Relaxed structures: Pb3Sn2S2Se3

Biaxial strain was applied to Pb3Sn2S2Se3 in the (001) plane. Positive strain is tensile. Indices refer to the conventional cell of the ordered crystal (Cm). On the hexagonal axes of the simpler crystal in which S and Se aren't told apart, (001) is of the type {0001}. The atoms and the rest of the lattice relaxed, so that the only stress is the imposed one.

Pb3Sn2S2Se3 (R3m), -3% biaxial strain in the (001) plane, relaxed in PBEsol (VASP):
{"group": "Cm", "cell": {"a": 7.078, "b": 4.088, "c": 17.91, "beta": 97.58}, "sites": [["Pb", "2a", 0.2043, 0, 0.613], ["Pb", "2a", 0.3009, 0.5, 0.4026], ["Pb", "2a", 0.3975, 0, 0.1923], ["S", "2a", 0.2987, 0, 0.8959], ["S", "2a", 0.4042, 0.5, 0.7128], ["Se", "2a", 0.0029, 0.5, 0.5088], ["Se", "2a", 0.0994, 0, 0.2979], ["Se", "2a", 0.1956, 0.5, 0.0864], ["Sn", "2a", 0.1009, 0.5, 0.8031], ["Sn", "2a", 0.4956, 0.5, 0.9871]]}

Pb3Sn2S2Se3 (R3m), -3% biaxial strain in the (001) plane, relaxed in PBE (CP2K):
{"group": "Cm", "cell": {"a": 7.222, "b": 4.164, "c": 18.38, "beta": 97.49}, "sites": [["Pb", "2a", 0.1037, 0.5, 0.811], ["Pb", "2a", 0.2007, 0, 0.6022], ["Pb", "2a", 0.2978, 0.5, 0.3932], ["S", "2a", 0.0949, 0, 0.2846], ["S", "2a", 0.1995, 0.5, 0.0986], ["Se", "2a", 0.3024, 0, 0.9076], ["Se", "2a", 0.3992, 0.5, 0.6979], ["Se", "2a", 0.4962, 0, 0.4887], ["Sn", "2a", 0.0051, 0, 0.0148], ["Sn", "2a", 0.4006, 0, 0.2014]]}

Pb3Sn2S2Se3 (R3m), -1.5% biaxial strain in the (001) plane, relaxed in PBEsol (VASP):
{"group": "Cm", "cell": {"a": 7.188, "b": 4.151, "c": 17.632, "beta": 97.82}, "sites": [["Pb", "2a", 0.2044, 0, 0.6132], ["Pb", "2a", 0.3009, 0.5, 0.4027], ["Pb", "2a", 0.3974, 0, 0.1922], ["S", "2a", 0.2987, 0, 0.8959], ["S", "2a", 0.4042, 0.5, 0.7127], ["Se", "2a", 0.0029, 0.5, 0.5089], ["Se", "2a", 0.0993, 0, 0.298], ["Se", "2a", 0.1955, 0.5, 0.0865], ["Sn", "2a", 0.101, 0.5, 0.8031], ["Sn", "2a", 0.4956, 0.5, 0.9868]]}

Pb3Sn2S2Se3 (R3m), -1.5% biaxial strain in the (001) plane, relaxed in PBE (CP2K):
{"group": "Cm", "cell": {"a": 7.333, "b": 4.229, "c": 18.058, "beta": 97.73}, "sites": [["Pb", "2a", 0.1034, 0.5, 0.8099], ["Pb", "2a", 0.2004, 0, 0.601], ["Pb", "2a", 0.2976, 0.5, 0.3921], ["S", "2a", 0.095, 0, 0.2859], ["S", "2a", 0.1996, 0.5, 0.0998], ["Se", "2a", 0.3024, 0, 0.9083], ["Se", "2a", 0.3993, 0.5, 0.6987], ["Se", "2a", 0.4963, 0, 0.4895], ["Sn", "2a", 0.0052, 0, 0.0143], ["Sn", "2a", 0.4009, 0, 0.2007]]}

Pb3Sn2S2Se3 (R3m), +1.5% biaxial strain in the (001) plane, relaxed in PBEsol (VASP):
{"group": "Cm", "cell": {"a": 7.407, "b": 4.277, "c": 17.083, "beta": 98.31}, "sites": [["Pb", "2a", 0.2049, 0, 0.6138], ["Pb", "2a", 0.301, 0.5, 0.4029], ["Pb", "2a", 0.3976, 0, 0.192], ["S", "2a", 0.2978, 0, 0.8958], ["S", "2a", 0.4033, 0.5, 0.7126], ["Se", "2a", 0.0023, 0.5, 0.509], ["Se", "2a", 0.0986, 0, 0.298], ["Se", "2a", 0.1949, 0.5, 0.0865], ["Sn", "2a", 0.1028, 0.5, 0.8032], ["Sn", "2a", 0.4968, 0.5, 0.9862]]}

Pb3Sn2S2Se3 (R3m), +1.5% biaxial strain in the (001) plane, relaxed in PBE (CP2K):
{"group": "Cm", "cell": {"a": 7.557, "b": 4.358, "c": 17.552, "beta": 98.29}, "sites": [["Pb", "2a", 0.2122, 0, 0.6114], ["Pb", "2a", 0.3049, 0.5, 0.4029], ["Pb", "2a", 0.405, 0, 0.1944], ["S", "2a", 0.2844, 0, 0.8959], ["S", "2a", 0.3886, 0.5, 0.709], ["Se", "2a", 0.0879, 0, 0.2985], ["Se", "2a", 0.185, 0.5, 0.0893], ["Se", "2a", 0.4907, 0, 0.507], ["Sn", "2a", 0.0163, 0, 0.9892], ["Sn", "2a", 0.125, 0.5, 0.8025]]}

Pb3Sn2S2Se3 (R3m), +3% biaxial strain in the (001) plane, relaxed in PBEsol (VASP):
{"group": "Cm", "cell": {"a": 7.516, "b": 4.341, "c": 16.865, "beta": 98.64}, "sites": [["Pb", "2a", 0.099, 0.5, 0.8076], ["Pb", "2a", 0.1984, 0, 0.5971], ["Pb", "2a", 0.2896, 0.5, 0.3864], ["S", "2a", 0.1072, 0, 0.2884], ["S", "2a", 0.2119, 0.5, 0.1043], ["Se", "2a", 0.0072, 0.5, 0.4913], ["Se", "2a", 0.3141, 0, 0.9128], ["Se", "2a", 0.4111, 0.5, 0.7018], ["Sn", "2a", 0.3752, 0, 0.1968], ["Sn", "2a", 0.4862, 0.5, 0.0136]]}

Pb3Sn2S2Se3 (R3m), +3% biaxial strain in the (001) plane, relaxed in PBE (CP2K):
{"group": "Cm", "cell": {"a": 7.669, "b": 4.422, "c": 17.346, "beta": 98.45}, "sites": [["Pb", "2a", 0.0921, 0.5, 0.8053], ["Pb", "2a", 0.193, 0, 0.5969], ["Pb", "2a", 0.2858, 0.5, 0.3883], ["S", "2a", 0.1162, 0, 0.2917], ["S", "2a", 0.2188, 0.5, 0.1045], ["Se", "2a", 0.0132, 0.5, 0.4934], ["Se", "2a", 0.3176, 0, 0.9106], ["Se", "2a", 0.4155, 0.5, 0.7017], ["Sn", "2a", 0.3698, 0, 0.1971], ["Sn", "2a", 0.478, 0.5, 0.0105]]}

Pb3Sn2S2Se3 (R3m), +3% biaxial strain in the (001) plane, other dimensions held, relaxed in PBEsol (VASP):
{"group": "Cm", "cell": {"a": 7.516, "b": 4.341, "c": 17.371, "beta": 98.3}, "sites": [["Pb", "2a", 0.0965, 0.5, 0.8061], ["Pb", "2a", 0.197, 0, 0.5964], ["Pb", "2a", 0.2885, 0.5, 0.3866], ["S", "2a", 0.1115, 0, 0.2903], ["S", "2a", 0.2147, 0.5, 0.105], ["Se", "2a", 0.0103, 0.5, 0.4928], ["Se", "2a", 0.3156, 0, 0.9127], ["Se", "2a", 0.4133, 0.5, 0.7024], ["Sn", "2a", 0.3711, 0, 0.1962], ["Sn", "2a", 0.4814, 0.5, 0.0116]]}

Pb3Sn2S2Se3 (R3m), +3% biaxial strain in the (001) plane, other dimensions held, relaxed in PBE (CP2K):
{"group": "Cm", "cell": {"a": 7.669, "b": 4.422, "c": 17.784, "beta": 98.25}, "sites": [["Pb", "2a", 0.0896, 0.5, 0.8045], ["Pb", "2a", 0.1911, 0, 0.5967], ["Pb", "2a", 0.2848, 0.5, 0.3886], ["S", "2a", 0.1196, 0, 0.2927], ["S", "2a", 0.2208, 0.5, 0.1048], ["Se", "2a", 0.0157, 0.5, 0.4941], ["Se", "2a", 0.3185, 0, 0.9104], ["Se", "2a", 0.4171, 0.5, 0.7019], ["Sn", "2a", 0.3679, 0, 0.1969], ["Sn", "2a", 0.4749, 0.5, 0.0095]]}
